Relaxed structures: Ge9Si7

Biaxial strain was applied to Ge9Si7 in the (10-10) plane. Positive strain is tensile. The atoms and the rest of the lattice relaxed, so that the only stress is the imposed one.

Ge9Si7 (P3m1), +0.5% biaxial strain in the (10-10) plane, relaxed in PBE (VASP):
{"group": "Cm", "cell": {"a": 6.855, "b": 3.985, "c": 26.137, "beta": 90.01}, "sites": [["Ge", "2a", 0.0001, 0, 0.2004], ["Ge", "2a", 0.0002, 0, 0.7066], ["Ge", "2a", 0.1658, 0.5, 0.4249], ["Ge", "2a", 0.1658, 0.5, 0.3288], ["Ge", "2a", 0.1659, 0.5, 0.8304], ["Ge", "2a", 0.3341, 0, 0.1668], ["Ge", "2a", 0.3342, 0, 0.5772], ["Ge", "2a", 0.3342, 0, 0.6732], ["Ge", "2a", 0.4998, 0.5, 0.2955], ["Si", "2a", 0.0001, 0, 0.0442], ["Si", "2a", 0.0002, 0, 0.5463], ["Si", "2a", 0.166, 0.5, 0.9243], ["Si", "2a", 0.334, 0, 0.0731], ["Si", "2a", 0.4998, 0.5, 0.4558], ["Si", "2a", 0.4999, 0.5, 0.7993], ["Si", "2a", 0.4999, 0.5, 0.9533]]}

Ge9Si7 (P3m1), +1% biaxial strain in the (10-10) plane, relaxed in PBE (VASP):
{"group": "Cm", "cell": {"a": 6.841, "b": 4.005, "c": 26.267, "beta": 90.01}, "sites": [["Ge", "2a", 0.0003, 0, 0.7046], ["Ge", "2a", 0.165, 0.5, 0.3269], ["Ge", "2a", 0.165, 0.5, 0.4228], ["Ge", "2a", 0.1652, 0.5, 0.8333], ["Ge", "2a", 0.3348, 0, 0.1696], ["Ge", "2a", 0.335, 0, 0.6712], ["Ge", "2a", 0.335, 0, 0.5751], ["Ge", "2a", 0.4997, 0.5, 0.2933], ["Ge", "2a", 0.4999, 0.5, 0.7996], ["Si", "2a", 0.0001, 0, 0.0467], ["Si", "2a", 0.0002, 0, 0.2007], ["Si", "2a", 0.0004, 0, 0.5441], ["Si", "2a", 0.1653, 0.5, 0.9269], ["Si", "2a", 0.3346, 0, 0.0757], ["Si", "2a", 0.4997, 0.5, 0.4538], ["Si", "2a", 0.4998, 0.5, 0.9559]]}

Ge9Si7 (P3m1), +1.5% biaxial strain in the (10-10) plane, relaxed in PBE (VASP):
{"group": "Cm", "cell": {"a": 6.827, "b": 4.025, "c": 26.397, "beta": 90.01}, "sites": [["Ge", "2a", 0, 0, 0.7996], ["Ge", "2a", 0.0002, 0, 0.7047], ["Ge", "2a", 0.1642, 0.5, 0.3269], ["Ge", "2a", 0.1643, 0.5, 0.4227], ["Ge", "2a", 0.1646, 0.5, 0.8334], ["Ge", "2a", 0.3354, 0, 0.1695], ["Ge", "2a", 0.3357, 0, 0.6711], ["Ge", "2a", 0.3358, 0, 0.5751], ["Ge", "2a", 0.4997, 0.5, 0.2932], ["Si", "2a", 0.0002, 0, 0.0466], ["Si", "2a", 0.0002, 0, 0.2007], ["Si", "2a", 0.0005, 0, 0.544], ["Si", "2a", 0.1646, 0.5, 0.9269], ["Si", "2a", 0.3352, 0, 0.0758], ["Si", "2a", 0.4996, 0.5, 0.4538], ["Si", "2a", 0.4997, 0.5, 0.956]]}

Ge9Si7 (P3m1), +1.5% biaxial strain in the (10-10) plane, other dimensions held, relaxed in PBE (VASP):
{"group": "Cm", "cell": {"a": 6.868, "b": 4.025, "c": 26.397, "beta": 90.0}, "sites": [["Ge", "2a", 0.0001, 0, 0.7997], ["Ge", "2a", 0.0004, 0, 0.7046], ["Ge", "2a", 0.1648, 0.5, 0.3268], ["Ge", "2a", 0.1649, 0.5, 0.4228], ["Ge", "2a", 0.1652, 0.5, 0.8333], ["Ge", "2a", 0.3348, 0, 0.1695], ["Ge", "2a", 0.3352, 0, 0.5751], ["Ge", "2a", 0.3352, 0, 0.6712], ["Ge", "2a", 0.4996, 0.5, 0.2932], ["Si", "2a", 0.0001, 0, 0.2007], ["Si", "2a", 0.0001, 0, 0.0466], ["Si", "2a", 0.0005, 0, 0.544], ["Si", "2a", 0.1653, 0.5, 0.927], ["Si", "2a", 0.3346, 0, 0.0757], ["Si", "2a", 0.4996, 0.5, 0.4538], ["Si", "2a", 0.4998, 0.5, 0.956]]}
